Orthorhombic Au2Ag2SnSb from first principles

Au2Ag2SnSb was built from Au2In2SnSb (Pmm2; itself made from AuIn2 by substitution) by replacing In by Ag.

How was it computed?
PBEsol: plane-wave DFT (VASP), gave the structure
MACE-MPA-0: machine-learned potential, relaxed for itself
r2SCAN: meta-GGA DFT (VASP), relaxed for itself

Computing times, on virtual CPUs of a shared server
Method | k-points | One run
PBEsol (VASP) | 7×7×3 | 2.7 min on 2 CPUs
r2SCAN (VASP) | 7×7×3 | 3.4 min on 8 CPUs
MACE-MPA-0 | n/a | under 1 s on 1 CPU
One run is the wall time to compute the 12-atom cell from scratch, at fixed geometry with those k-points, plus any analysis of its bands, orbitals and charges, which differs between methods.

The density of states is a broadened average over interpolated bands, and can be 20% or more from the value at the Fermi level itself.

Where are the atoms?
The crystal is orthorhombic (Pmm2). Its primitive cell in fractional coordinates:
a, b, c = 4.601, 4.718, 12.222 Å; α, β, γ = 90°, 90°, 90°
Ag 0.5 0 0.3785
Ag 0 0.5 0.622
Ag 0.5 0 0.6217
Ag 0 0.5 0.1227
Sn 0.5 0 0.8619
Sn 0 0.5 0.8716
Sb 0.5 0 0.1347
Sb 0 0.5 0.3859
Au 0 0 0.9987
Au 0.5 0.5 0.2564
Au 0 0 0.5005
Au 0.5 0.5 0.7455

What is known of its stability?
At 0 K, MACE-MPA-0 finds a vibration that is very soft or unstable.

What does the calculation predict?
Property | PBEsol | MACE-MPA-0 | r2SCAN
Formation energy (eV/atom) | 0.006 | −0.012 | n/a
Volume per atom (Å³) | 22.11 | 23.64 | 22.76
Density of states within 0.4 eV of E_F (states/eV per atom) | 0.35 | n/a | 0.33

It has no band gap in PBEsol.